Computed properties of LaScNi2 (Amm2)

The starting structure is a calculated one from the Alexandria database (agm003181811).

The geometry is from r2SCAN (our DFT code, 500 eV cutoff) under symmetry constraints. Values from the hybrid HSE06 (our DFT code) follow a separate relaxation.

Computing times, on virtual CPUs of a shared AMD EPYC server
Method | k-points | One run
r2SCAN (our DFT code) | 9×12×12 | 61 s on 1 CPU
r2SCAN (our DFT code, second run) | 9×12×12 | 45 s on 1 CPU
HSE06 (our DFT code) | 7×10×10 | 43 s on 6 CPUs
PBEsol+DMFT (w2dynamics) | 10×8×10 | not given
One run is the wall time to compute the 4-atom cell from scratch, at fixed geometry with those k-points, plus any analysis of its bands, orbitals and charges, which differs between methods. DMFT's k-points and times are for primitive cells, which can have fewer atoms, and one run covers its bands and all the iterations of its loop.

The properties listed below are for a state with no moment on Ni. The plasma energy is the unscreened one, from the bands' slopes on the Fermi surface, which was sampled on a fine grid of its own, and not on the k-mesh. It is not the plasmon's energy, which is shifted by transitions between bands. Among metals that have been measured, Drude fits to optical data mostly come within 10% of such values for simple and noble metals. They are up to about 40% lower for transition metals and their compounds, and lower still for strongly correlated ones. The mean over directions is a root mean square. The product ρλ of resistivity and mean free path follows from the Fermi surface alone, which was sampled on a fine grid of its own, and not on the k-mesh. It assumes one mean free path λ for all electrons, and gives neither ρ nor λ by itself. The smaller it is, the less resistivity a thin film's or wire's surfaces add. As a guide to real films it is rough: among metals that have been measured, fits to resistivity against thickness match it for some, and are larger for most, at times tenfold. The mean over directions is a harmonic one. HSE06 tends to make a metal's bands too wide and its moments too large, so a GGA is often nearer to measurement.

Orthorhombic, Amm2 (No. 38), with a = 4.317 Å, b = 3.589 Å, c = 9.989 Å
Sc 2b (1/2, 0, 0.276)
Ni 2a (0, 0, 0.726), 2b (1/2, 0, 0.581)
La 2a (0, 0, 0.000)

At 0 K, the machine-learned potential MACE-MPA-0 finds no imaginary vibration in a supercell of 64 atoms.

Property | r2SCAN | HSE06
Formation energy (eV/atom) | −0.311 | −0.351
Volume per atom (Å³) | 19.35 | 19.48
Drude plasma energy (mean over directions), in eV | 3.68 | n/a
Resistivity times mean free path, ρλ (mean over directions), in 10⁻¹⁶ Ω m² | 15.0 | n/a

It has no band gap in r2SCAN. It has none in HSE06 either. GAM in the program VASP disagrees on the formation energy, giving −0.156 eV/atom. Dynamical mean-field theory (PBEsol+DMFT in w2dynamics; U = 8.5 eV and J = 0.93 eV on Ni d; no 4f states) describes the paramagnet at 600 K. Such results depend on U and J. The paramagnet is a Fermi liquid. It has a mass enhancement of 1.1 and no large unscreened d moment.